Magnetic moments of ZrNi4As2 (P42/mnm)

The starting structure is Materials Project mp-1104853.

Method
VASP relaxed the atoms and the lattice in PBE, with PBE PAW potentials (Ni_pv, As, Zr_sv), a 520 eV cutoff, Gaussian smearing of 0.1 eV and 4×4×7 k-points along the computed cell's own vectors. The spins are collinear and spin–orbit coupling is left out, so no moment has an orbital part. An atom's moment is the part within a sphere round it, so the atoms' moments needn't add up to the cell's.

Computing times, on virtual CPUs of a shared server
Method | k-points | Work | Runs | Total CPU time
PBE (VASP) | 4×4×7 | 1 cell of 14 atoms, relaxed | 5 | 5.6 h
A total includes any relaxation, mostly from another method's geometry, and further runs for band edges, spin states, other properties or references, whose cells and meshes can differ.

The PBE formation energy is against the pure elements, each relaxed by the same method, and has no fitted corrections. In a test on known compounds, such values lay typically 0.05 eV per atom from measured enthalpies, and over 0.18 in one case of ten. It doesn't show whether the crystal is stable against other compounds.

Structure
The crystal is tetragonal (P42/mnm). Its 14-atom cell in POSCAR format:
ZrNi4As2
1.0
7.0798 0 0
0 7.0798 0
0 0 3.7519
Ni As Zr
8 4 2
Direct
0.1556 0.5904 0.5
0.8444 0.4096 0.5
0.3444 0.0904 0
0.6556 0.9096 0
0.5904 0.1556 0.5
0.4096 0.8444 0.5
0.0904 0.3444 0
0.9096 0.6556 0
0.7163 0.7163 0.5
0.2837 0.2837 0.5
0.7837 0.2163 0
0.2163 0.7837 0
0.5 0.5 0
0 0 0.5

Spin moments in μB, in the same order of atoms:
PBE: 0.00 0.00 0.00 0.00 0.00 0.00 0.00 0.00 0.00 0.00 0.00 0.00 0.00 0.00

Results
Property | Method and value
Net spin moment of the 14-atom cell | PBE gives 0.00 μB
Formation energy | PBE gives −0.551 eV/atom
Volume | PBE gives 13.43 Å³ per atom

In PBE the state given has no atom with a moment of 0.1 μB or more, and no gap or one of under 0.1 eV. Its spins started with sizes of 1.5 μB on Ni. The crystal was first relaxed from a start with parallel spins, and two other patterns of signs were then tried at that geometry. Both ended with much the same moments as the first. An order that wasn't tried may lie lower. The relaxation kept the symmetry of the atoms and their starting spins. Any distortions of under 0.02 Å were then averaged out.